Relaxed structures: Cu2GeSe3

Films of Cu2GeSe3 with (100) faces were cut to different thicknesses. Each has the bulk's composition, and bare surfaces. Indices refer to the conventional cell of the ordered crystal (Imm2). The in-plane lattice was held at the bulk's, and all atoms relaxed.

The (100) surface of Cu2GeSe3 (Imm2), 4.0 Å film, relaxed in PBE:
12
Lattice="11.8667 0 0 0 5.5898 0 0 0 15.0225" pbc="T T F"
Se 2.028 2.562 6.238
Se 9.839 2.562 6.238
Se 5.933 2.624 6.535
Ge 0 1.637 7.013
Cu 3.9 1.562 7.253
Cu 7.967 1.562 7.253
Cu 2.034 4.357 7.77
Cu 9.833 4.357 7.77
Ge 5.933 4.432 8.009
Se 0 5.419 8.487
Se 3.906 5.357 8.785
Se 7.961 5.357 8.785

The (100) surface of Cu2GeSe3 (Imm2), 6.1 Å film, relaxed in PBE:
18
Lattice="11.8667 0 0 0 5.5898 0 0 0 17.0451" pbc="T T F"
Se 2.025 2.754 6.267
Se 9.842 2.754 6.267
Se 5.933 2.773 6.474
Cu 3.927 1.636 7.099
Cu 7.939 1.636 7.099
Ge 0 1.911 7.159
Cu 2.044 3.622 8.523
Cu 9.823 3.622 8.523
Ge 5.933 4.026 8.523
Se 3.867 5.342 8.523
Se 7.999 5.342 8.523
Se 0 5.418 8.523
Cu 3.927 1.636 9.947
Cu 7.939 1.636 9.947
Ge 0 1.911 9.886
Se 5.933 2.773 10.571
Se 2.025 2.754 10.778
Se 9.842 2.754 10.778

The (100) surface of Cu2GeSe3 (Imm2), 8.1 Å film, relaxed in PBE:
24
Lattice="11.8667 0 0 0 5.5898 0 0 0 19.0676" pbc="T T F"
Se 1.986 2.774 6.252
Se 9.88 2.774 6.252
Se 5.933 2.732 6.385
Cu 3.898 1.68 7.077
Cu 7.969 1.68 7.077
Ge 0 2.093 7.35
Ge 5.933 4.1 8.315
Cu 1.908 3.803 8.438
Cu 9.959 3.803 8.438
Se 3.878 5.402 8.525
Se 7.989 5.402 8.525
Se 0 5.545 8.627
Se 5.933 2.75 10.441
Se 2.056 2.607 10.543
Se 9.811 2.607 10.543
Cu 4.026 1.008 10.63
Cu 7.841 1.008 10.63
Ge 0 1.305 10.753
Ge 5.933 4.888 11.717
Cu 2.036 4.475 11.991
Cu 9.831 4.475 11.991
Se 0 5.527 12.683
Se 3.947 5.569 12.815
Se 7.92 5.569 12.815
